Magnetic moments of NaBa2Fe3O6 (Fmmm)

The starting structure is that of NaBa2Cu3O6 (Fmmm), with Cu replaced by Fe.

VASP relaxed the atoms and the lattice in PBE+U, with PBE PAW potentials (O, Na_pv, Fe_pv, Ba_sv_GW), a 520 eV cutoff, Gaussian smearing of 0.05 eV, U = 5.3 eV on Fe d and 4×4×4 k-points along the computed cell's own vectors. r2SCAN was run once at that geometry, with no U, from the same starting spins. The spins are collinear and spin–orbit coupling is left out, so no moment has an orbital part. An atom's moment is the part within a sphere round it, so the atoms' moments needn't add up to the cell's. In a test, such moments on V to Ni lay typically 0.2 to 0.4 μB from measured ordered moments. In a test, a search of spin orders like the one below ended with antiparallel spins for three in four known antiferromagnets, and with parallel ones for seven in eight ferromagnets.

Computing times, on virtual CPUs of a shared server
Method | k-points | Work | Runs | Total CPU time
PBE+U (VASP) | 4×4×4 | 1 cell of 24 atoms, relaxed | 9 | 12 h
r2SCAN (VASP) | 4×4×4 | 1 cell of 24 atoms, fixed geometry | 1 | 2.3 h
A total includes any relaxation, mostly from another method's geometry, and further runs for band edges, spin states, other properties or references, whose cells and meshes can differ.

The PBE+U formation energy is against the pure elements, each relaxed by the same method but with no U on Fe. It includes the fitted corrections of Wang et al. (2021) that the Materials Project uses: −0.687 eV for each O and −2.256 eV for each Fe. In a test on known compounds, such values lay typically 0.05 eV per atom from measured enthalpies, and over 0.18 in one case of ten. It doesn't show whether the crystal is stable against other compounds.

The crystal is orthorhombic (Fmmm). Its 24-atom cell in fractional coordinates:
a, b, c = 9.397, 8.547, 7.295 Å; α, β, γ = 72.28°, 60.04°, 47.68°
O 0.6774 0.5063 0.1007
O 0.7156 0.1007 0.5063
O 0.1007 0.7156 0.6774
O 0.5063 0.6774 0.7156
O 0.3226 0.4937 0.8993
O 0.2844 0.8993 0.4937
O 0.3075 0.0683 0.9317
O 0.4937 0.3226 0.2844
O 0.0683 0.3075 0.6925
O 0.9317 0.6925 0.3075
O 0.6925 0.9317 0.0683
O 0.8993 0.2844 0.3226
Na 0.3309 0.3309 0.6691
Na 0.6691 0.6691 0.3309
Fe 0.2991 0.9984 0.7009
Fe 0.0016 0.7009 0.9984
Fe 0.9984 0.2991 0.0016
Fe 0.7009 0.0016 0.2991
Fe 0.6874 0.3126 0.3126
Fe 0.3126 0.6874 0.6874
Ba 0.25 0.25 0.25
Ba 0.75 0.75 0.75
Ba 0.7617 0.2383 0.7617
Ba 0.2383 0.7617 0.2383

Spin moments in μB, in the same order of atoms:
PBE+U: −0.06 −0.06 0.06 0.06 0.06 0.06 0.00 −0.06 0.00 0.00 0.00 −0.06 0.00 0.00 3.68 3.68 −3.68 −3.68 2.97 −2.97 0.00 0.00 0.00 0.00
r2SCAN: −0.03 −0.03 0.03 0.03 0.03 0.03 0.00 −0.03 0.00 0.00 0.00 −0.03 0.00 0.00 3.54 3.54 −3.54 −3.54 2.67 −2.67 0.00 0.00 0.00 0.00

Net spin moment of the 24-atom cell: PBE+U gives 0.00 μB, r2SCAN gives 0.00 μB
Formation energy: PBE+U gives −2.025 eV/atom
Volume: PBE+U gives 15.62 Å³ per atom

In PBE+U the state given has antiparallel spins that cancel, and a gap at the computed k-points. Its spins started with sizes of 5 μB on Fe. The crystal was first relaxed from a start with parallel spins, and two other patterns of signs were then tried at that geometry. The lower lay 44 meV per atom of Fe below the first state, so it was relaxed in its turn and is the one given. The first had parallel spins, with a net moment of 22.00 μB for this cell. An order that wasn't tried may lie lower. The relaxation kept the symmetry of the atoms and their starting spins. Any distortions of under 0.02 Å were then averaged out.